Crystal record: CdSiBi2 (P-4m2)

CdSiBi2 was modelled from CdGeBi2 (P-4m2; itself made from InBi by substitution) by replacing Ge by Si.

The geometry is from LDA (GPAW, 550 eV cutoff) under symmetry constraints. Values from the machine-learned potential PET-MAD-S 1.6 and PBEsol (VASP) follow a separate relaxation.

Computing times, on virtual CPUs of a shared server
Method | k-points | One run
LDA (GPAW) | 9×9×7 | 64 s on 2 CPUs
PBEsol (VASP) | 9×9×7 | not given
PET-MAD-S 1.6 | n/a | under 1 s on 1 CPU
One run is the wall time to compute the 4-atom cell from scratch, at fixed geometry with those k-points, plus any analysis of its bands, orbitals and charges, which differs between methods.

A machine-learned potential finds that this structure, once disturbed, distorts and gains at least 25 meV per atom. The density of states is a broadened average over interpolated bands, and can be 20% or more from the value at the Fermi level itself. In a related crystal, the mean Fermi velocity still moved on a denser k-mesh. The Fermi velocity is from interpolated bands, which at times puts it 10 to 20% too low.

The crystal is tetragonal (P-4m2). Its primitive cell in fractional coordinates:
a, b, c = 4.315, 4.315, 5.641 Å; α, β, γ = 90°, 90°, 90°
Si 0 0 0
Cd 0.5 0.5 0
Bi 0.5 0 0.3467
Bi 0 0.5 0.6533

Property | Method and value
Formation energy (eV/atom) | LDA gives 0.276, PET-MAD-S 1.6 gives 0.314, PBEsol gives 0.270
Volume per atom (Å³) | LDA gives 26.26, PET-MAD-S 1.6 gives 28.74, PBEsol gives 27.02
Density of states at E_F (states/eV per atom) | LDA gives 0.48, PBEsol gives 0.49
Highest phonon at Γ (cm⁻¹) | PET-MAD-S 1.6 gives 246
Mean Fermi velocity (10⁵ m/s) | LDA gives 5.9, PBEsol gives 5.8

It has no band gap in LDA.

At 0 K, PET-MAD-S 1.6 finds a vibration that is very soft or unstable. In LDA it is unstable against its elements.